Relaxed structures: Ce2Pd2Pb

Films of Ce2Pd2Pb with (100) faces were cut to different thicknesses. Each has the bulk's composition, and bare surfaces. The in-plane lattice was held at the bulk's, and all atoms relaxed.

Ce2Pd2Pb (P4/mbm), relaxed in r2SCAN:
{"group": "P4/mbm", "cell": {"a": 7.904, "c": 3.741}, "sites": [["Ce", "4g", 0.1761, 0.6761, 0], ["Pb", "2b", 0, 0, 0.5], ["Pd", "4h", 0.1255, 0.3745, 0.5]]}

Ce2Pd2Pb (P4/mbm), relaxed in PBEsol:
{"group": "P4/mbm", "cell": {"a": 7.814, "c": 3.7}, "sites": [["Ce", "4g", 0.1755, 0.6755, 0], ["Pb", "2b", 0, 0, 0.5], ["Pd", "4h", 0.126, 0.374, 0.5]]}

The (100) surface of Ce2Pd2Pb (P4/mbm), 3.9 Å film, relaxed in r2SCAN:
5
Lattice="7.9034 0 0 0 3.7409 0 0 0 15.7428" pbc="T T F"
Pd 1.08 1.87 6.652
Ce 6.491 0 7.034
Pb 3.952 1.87 7.871
Ce 1.413 0 8.708
Pd 6.824 1.87 9.091

The (100) surface of Ce2Pd2Pb (P4/mbm), 3.9 Å film, relaxed in PBEsol:
5
Lattice="7.8143 0 0 0 3.6995 0 0 0 15.7428" pbc="T T F"
Pd 1.097 1.85 6.787
Ce 6.46 0 6.907
Pb 3.907 1.85 7.871
Ce 1.355 0 8.836
Pd 6.717 1.85 8.956

The (100) surface of Ce2Pd2Pb (P4/mbm), 7.8 Å film, relaxed in r2SCAN:
10
Lattice="7.9034 0 0 0 3.7409 0 0 0 19.65" pbc="T T F"
Ce 6.528 0 6.738
Pd 0.983 1.87 6.965
Pb 3.915 1.87 7.714
Pd 6.902 1.87 8.928
Ce 1.431 0 9.162
Ce 5.382 0 10.488
Pd 2.95 1.87 10.722
Pb 7.866 1.87 11.936
Pd 4.935 1.87 12.685
Ce 2.577 0 12.912

The (100) surface of Ce2Pd2Pb (P4/mbm), 7.8 Å film, relaxed in PBEsol:
10
Lattice="7.8143 0 0 0 3.6995 0 0 0 19.65" pbc="T T F"
Ce 6.475 0 6.751
Pd 0.977 1.85 6.992
Pb 3.876 1.85 7.76
Pd 6.808 1.85 8.928
Ce 1.4 0 9.173
Ce 5.307 0 10.477
Pd 2.901 1.85 10.722
Pb 7.783 1.85 11.89
Pd 4.884 1.85 12.658
Ce 2.568 0 12.899

The (100) surface of Ce2Pd2Pb (P4/mbm), 11.7 Å film, relaxed in r2SCAN:
15
Lattice="7.9034 0 0 0 3.7409 0 0 0 23.5572" pbc="T T F"
Ce 6.519 0 6.702
Pd 0.993 1.87 6.975
Pb 3.898 1.87 7.655
Pd 6.882 1.87 8.878
Ce 1.441 0 9.171
Ce 5.317 0 10.406
Pd 2.976 1.87 10.757
Pb 0 1.87 11.779
Pd 4.928 1.87 12.8
Ce 2.587 0 13.151
Ce 6.462 0 14.386
Pd 1.021 1.87 14.679
Pb 4.006 1.87 15.902
Pd 6.91 1.87 16.582
Ce 1.384 0 16.855

The (100) surface of Ce2Pd2Pb (P4/mbm), 11.7 Å film, relaxed in PBEsol:
15
Lattice="7.8143 0 0 0 3.6995 0 0 0 23.5572" pbc="T T F"
Ce 6.476 0 6.736
Pd 0.992 1.85 7.022
Pb 3.87 1.85 7.739
Pd 6.796 1.85 8.903
Ce 1.41 0 9.205
Ce 5.259 0 10.434
Pd 2.937 1.85 10.762
Pb 0 1.85 11.779
Pd 4.877 1.85 12.795
Ce 2.555 0 13.124
Ce 6.404 0 14.353
Pd 1.018 1.85 14.654
Pb 3.944 1.85 15.818
Pd 6.823 1.85 16.535
Ce 1.338 0 16.821
